Relaxed structures: Nb2CO

In Nb2CO, every C atom was replaced by B or N. Each began in the structure of Nb2CO, and the atoms and the lattice relaxed within its symmetry.

Nb2NO (R-3m), unstable to distortion according to a learned potential, relaxed in PBE (VASP):
{"group": "R-3m", "cell": {"a": 3.262, "c": 14.822}, "sites": [["N", "3a", 0, 0, 0], ["Nb", "6c", 0, 0, 0.264], ["O", "3b", 0, 0, 0.5]]}

Nb2BO (R-3m), held on the lattice of Nb2CO, relaxed in PBE (VASP):
{"group": "R-3m", "cell": {"a": 3.182, "c": 15.832}, "sites": [["B", "3a", 0, 0, 0], ["Nb", "6c", 0, 0, 0.2584], ["O", "3b", 0, 0, 0.5]]}
